Relaxed structures: Hf3TiNb2N6

Biaxial strain was applied to Hf3TiNb2N6 in the (0001) plane. Positive strain is tensile. The atoms and the rest of the lattice relaxed, so that the only stress is the imposed one.

Hf3TiNb2N6 (P-3m1), unstable to distortion according to a learned potential, relaxed in PBEsol (VASP):
{"group": "P-3m1", "cell": {"a": 3.125, "c": 15.241}, "sites": [["Hf", "1a", 0, 0, 0], ["Hf", "2d", "1/3", "2/3", 0.6628], ["N", "2c", 0, 0, 0.2545], ["N", "2d", "1/3", "2/3", 0.4208], ["N", "2d", "1/3", "2/3", 0.9176], ["Nb", "2d", "1/3", "2/3", 0.1685], ["Ti", "1b", 0, 0, 0.5]]}

Hf3TiNb2N6 (P-3m1), -0.75% biaxial strain in the (0001) plane, relaxed in r2SCAN (VASP):
{"group": "P-3m1", "cell": {"a": 3.12, "c": 15.476}, "sites": [["Hf", "1a", 0, 0, 0], ["Hf", "2d", "1/3", "2/3", 0.6626], ["N", "2c", 0, 0, 0.2565], ["N", "2d", "1/3", "2/3", 0.4201], ["N", "2d", "1/3", "2/3", 0.9194], ["Nb", "2d", "1/3", "2/3", 0.1687], ["Ti", "1b", 0, 0, 0.5]]}

Hf3TiNb2N6 (P-3m1), -0.75% biaxial strain in the (0001) plane, relaxed in PBEsol (VASP):
{"group": "P-3m1", "cell": {"a": 3.101, "c": 15.345}, "sites": [["Hf", "1a", 0, 0, 0], ["Hf", "2d", "1/3", "2/3", 0.6626], ["N", "2c", 0, 0, 0.2545], ["N", "2d", "1/3", "2/3", 0.4211], ["N", "2d", "1/3", "2/3", 0.9175], ["Nb", "2d", "1/3", "2/3", 0.1686], ["Ti", "1b", 0, 0, 0.5]]}

Hf3TiNb2N6 (P-3m1), +0.75% biaxial strain in the (0001) plane, relaxed in r2SCAN (VASP):
{"group": "P-3m1", "cell": {"a": 3.167, "c": 15.272}, "sites": [["Hf", "1a", 0, 0, 0], ["Hf", "2d", "1/3", "2/3", 0.6631], ["N", "2c", 0, 0, 0.2561], ["N", "2d", "1/3", "2/3", 0.4195], ["N", "2d", "1/3", "2/3", 0.9194], ["Nb", "2d", "1/3", "2/3", 0.1685], ["Ti", "1b", 0, 0, 0.5]]}

Hf3TiNb2N6 (P-3m1), +0.75% biaxial strain in the (0001) plane, relaxed in PBEsol (VASP):
{"group": "P-3m1", "cell": {"a": 3.148, "c": 15.139}, "sites": [["Hf", "1a", 0, 0, 0], ["Hf", "2d", "1/3", "2/3", 0.663], ["N", "2c", 0, 0, 0.2543], ["N", "2d", "1/3", "2/3", 0.4205], ["N", "2d", "1/3", "2/3", 0.9177], ["Nb", "2d", "1/3", "2/3", 0.1684], ["Ti", "1b", 0, 0, 0.5]]}

Hf3TiNb2N6 (P-3m1), +1.5% biaxial strain in the (0001) plane, relaxed in r2SCAN (VASP):
{"group": "P-3m1", "cell": {"a": 3.191, "c": 15.172}, "sites": [["Hf", "1a", 0, 0, 0], ["Hf", "2d", "1/3", "2/3", 0.6634], ["N", "2c", 0, 0, 0.2558], ["N", "2d", "1/3", "2/3", 0.4192], ["N", "2d", "1/3", "2/3", 0.9193], ["Nb", "2d", "1/3", "2/3", 0.1684], ["Ti", "1b", 0, 0, 0.5]]}

Hf3TiNb2N6 (P-3m1), +1.5% biaxial strain in the (0001) plane, relaxed in PBEsol (VASP):
{"group": "P-3m1", "cell": {"a": 3.172, "c": 15.038}, "sites": [["Hf", "1a", 0, 0, 0], ["Hf", "2d", "1/3", "2/3", 0.6632], ["N", "2c", 0, 0, 0.2541], ["N", "2d", "1/3", "2/3", 0.4202], ["N", "2d", "1/3", "2/3", 0.9177], ["Nb", "2d", "1/3", "2/3", 0.1683], ["Ti", "1b", 0, 0, 0.5]]}

Hf3TiNb2N6 (P-3m1), +1.5% biaxial strain in the (0001) plane, other dimensions held, relaxed in r2SCAN (VASP):
{"group": "P-3m1", "cell": {"a": 3.191, "c": 15.373}, "sites": [["Hf", "1a", 0, 0, 0], ["Hf", "2d", "1/3", "2/3", 0.6633], ["N", "2c", 0, 0, 0.2563], ["N", "2d", "1/3", "2/3", 0.419], ["N", "2d", "1/3", "2/3", 0.9197], ["Nb", "2d", "1/3", "2/3", 0.1684], ["Ti", "1b", 0, 0, 0.5]]}

Hf3TiNb2N6 (P-3m1), +1.5% biaxial strain in the (0001) plane, other dimensions held, relaxed in PBEsol (VASP):
{"group": "P-3m1", "cell": {"a": 3.172, "c": 15.24}, "sites": [["Hf", "1a", 0, 0, 0], ["Hf", "2d", "1/3", "2/3", 0.6632], ["N", "2c", 0, 0, 0.2544], ["N", "2d", "1/3", "2/3", 0.42], ["N", "2d", "1/3", "2/3", 0.9179], ["Nb", "2d", "1/3", "2/3", 0.1683], ["Ti", "1b", 0, 0, 0.5]]}
